Crystal record: Zr2Ta5WC8 (Pmmm)

This crystal was modelled from Zr2Ta5NbC8 (Pmmm; itself made from TaC by substitution) by replacing Nb by W.

Method
Structure relaxed by PBE in the program VASP. Relaxed separately: the machine-learned potential PET-MAD-S 1.6.

Computing times, on virtual CPUs of a shared server
Method | k-points | One run
PBE (VASP) | 11×8×3 | 3.2 min on 6 CPUs
r2SCAN (VASP) | 11×8×3 | 5.8 min on 8 CPUs
PET-MAD-S 1.6 | n/a | under 1 s on 1 CPU
One run is the wall time to compute the 16-atom cell from scratch, at fixed geometry with those k-points, plus any analysis of its bands, orbitals and charges, which differs between methods.

The density of states is a broadened average over interpolated bands, and can be 20% or more from the value at the Fermi level itself. The formation energy's elemental references include diamond-cubic C.

Properties
Property | Method and value
Formation energy (eV/atom) | PBE gives −0.609, PET-MAD-S 1.6 gives −0.688
Volume per atom (Å³) | PBE gives 11.52, PET-MAD-S 1.6 gives 11.43
Bulk modulus (GPa) | PET-MAD-S 1.6 gives 254
Density of states within 0.4 eV of E_F (states/eV per atom) | PBE gives 0.32

It has no band gap in PBE.

Stability
At 0 K, PET-MAD-S 1.6 finds it unstable, with imaginary vibration at the zone centre (down to 85i cm⁻¹).

Structure
The crystal is orthorhombic (Pmmm). Its primitive cell in extended XYZ format, in Å:
16
Lattice="-3.1927 0 0 0 -4.5144 0 0 0 12.7903" pbc="T T T"
C 0 -2.257 3.09
C -1.596 0 4.757
C 0 -2.257 6.395
C -1.596 0 8.034
C 0 -2.257 9.701
C -1.596 0 11.235
C 0 -2.257 0
C -1.596 0 1.555
Zr -1.596 -2.257 4.759
Zr -1.596 -2.257 8.031
W 0 0 0
Ta 0 0 3.153
Ta 0 0 6.395
Ta 0 0 9.637
Ta -1.596 -2.257 11.239
Ta -1.596 -2.257 1.551